Relaxed structures: HfTi4Se5Te5

In HfTi4Se5Te5, every Ti atom was replaced by Zr or W. Each began in the structure of HfTi4Se5Te5, and the atoms and the lattice relaxed within its symmetry.

HfTi4Se5Te5 (P3m1), relaxed in rev-vdW-DF2 (VASP):
{"group": "P3m1", "cell": {"a": 3.668, "c": 31.875}, "sites": [["Hf", "1a", 0, 0, 0.4992], ["Se", "1b", "1/3", "2/3", 0.1462], ["Se", "1b", "1/3", "2/3", 0.9615], ["Se", "1c", "2/3", "1/3", 0.0528], ["Se", "1c", "2/3", "1/3", 0.2374], ["Se", "1c", "2/3", "1/3", 0.6537], ["Te", "1b", "1/3", "2/3", 0.3388], ["Te", "1b", "1/3", "2/3", 0.559], ["Te", "1b", "1/3", "2/3", 0.7554], ["Te", "1c", "2/3", "1/3", 0.4397], ["Te", "1c", "2/3", "1/3", 0.8599], ["Ti", "1a", 0, 0, 0.0995], ["Ti", "1a", 0, 0, 0.2815], ["Ti", "1a", 0, 0, 0.6982], ["Ti", "1a", 0, 0, 0.9174]]}

HfZr4Se5Te5 (P3m1), relaxed in rev-vdW-DF2 (VASP):
{"group": "P3m1", "cell": {"a": 3.841, "c": 32.293}, "sites": [["Hf", "1a", 0, 0, 0.4995], ["Se", "1b", "1/3", "2/3", 0.1481], ["Se", "1b", "1/3", "2/3", 0.9596], ["Se", "1c", "2/3", "1/3", 0.0513], ["Se", "1c", "2/3", "1/3", 0.2398], ["Se", "1c", "2/3", "1/3", 0.6505], ["Te", "1b", "1/3", "2/3", 0.3452], ["Te", "1b", "1/3", "2/3", 0.556], ["Te", "1b", "1/3", "2/3", 0.7561], ["Te", "1c", "2/3", "1/3", 0.4431], ["Te", "1c", "2/3", "1/3", 0.8543], ["Zr", "1a", 0, 0, 0.0997], ["Zr", "1a", 0, 0, 0.2864], ["Zr", "1a", 0, 0, 0.6975], ["Zr", "1a", 0, 0, 0.9129]]}

HfW4Se5Te5 (P3m1), unstable to distortion according to a learned potential, relaxed in rev-vdW-DF2 (VASP):
{"group": "P3m1", "cell": {"a": 3.477, "c": 33.717}, "sites": [["Hf", "1a", 0, 0, 0.5004], ["Se", "1b", "1/3", "2/3", 0.1474], ["Se", "1b", "1/3", "2/3", 0.9647], ["Se", "1c", "2/3", "1/3", 0.0514], ["Se", "1c", "2/3", "1/3", 0.2344], ["Se", "1c", "2/3", "1/3", 0.6509], ["Te", "1b", "1/3", "2/3", 0.3381], ["Te", "1b", "1/3", "2/3", 0.5597], ["Te", "1b", "1/3", "2/3", 0.7545], ["Te", "1c", "2/3", "1/3", 0.4408], ["Te", "1c", "2/3", "1/3", 0.861], ["W", "1a", 0, 0, 0.0994], ["W", "1a", 0, 0, 0.2817], ["W", "1a", 0, 0, 0.698], ["W", "1a", 0, 0, 0.9175]]}

HfZr4Se5Te5 (P3m1), held on the lattice of HfTi4Se5Te5, relaxed in r2SCAN+rVV10 (VASP):
{"group": "P3m1", "cell": {"a": 3.702, "c": 32.221}, "sites": [["Hf", "1a", 0, 0, 0.4996], ["Se", "1b", "1/3", "2/3", 0.1494], ["Se", "1b", "1/3", "2/3", 0.962], ["Se", "1c", "2/3", "1/3", 0.0501], ["Se", "1c", "2/3", "1/3", 0.2375], ["Se", "1c", "2/3", "1/3", 0.6488], ["Te", "1b", "1/3", "2/3", 0.3457], ["Te", "1b", "1/3", "2/3", 0.5572], ["Te", "1b", "1/3", "2/3", 0.7573], ["Te", "1c", "2/3", "1/3", 0.4421], ["Te", "1c", "2/3", "1/3", 0.8537], ["Zr", "1a", 0, 0, 0.0997], ["Zr", "1a", 0, 0, 0.2858], ["Zr", "1a", 0, 0, 0.6975], ["Zr", "1a", 0, 0, 0.9137]]}

HfZr4Se5Te5 (P3m1), held on the lattice of HfTi4Se5Te5, relaxed in rev-vdW-DF2 (VASP):
{"group": "P3m1", "cell": {"a": 3.668, "c": 31.875}, "sites": [["Hf", "1a", 0, 0, 0.4996], ["Se", "1b", "1/3", "2/3", 0.1508], ["Se", "1b", "1/3", "2/3", 0.9632], ["Se", "1c", "2/3", "1/3", 0.0486], ["Se", "1c", "2/3", "1/3", 0.2361], ["Se", "1c", "2/3", "1/3", 0.6473], ["Te", "1b", "1/3", "2/3", 0.3476], ["Te", "1b", "1/3", "2/3", 0.5588], ["Te", "1b", "1/3", "2/3", 0.759], ["Te", "1c", "2/3", "1/3", 0.4405], ["Te", "1c", "2/3", "1/3", 0.8518], ["Zr", "1a", 0, 0, 0.0997], ["Zr", "1a", 0, 0, 0.2861], ["Zr", "1a", 0, 0, 0.6977], ["Zr", "1a", 0, 0, 0.9132]]}
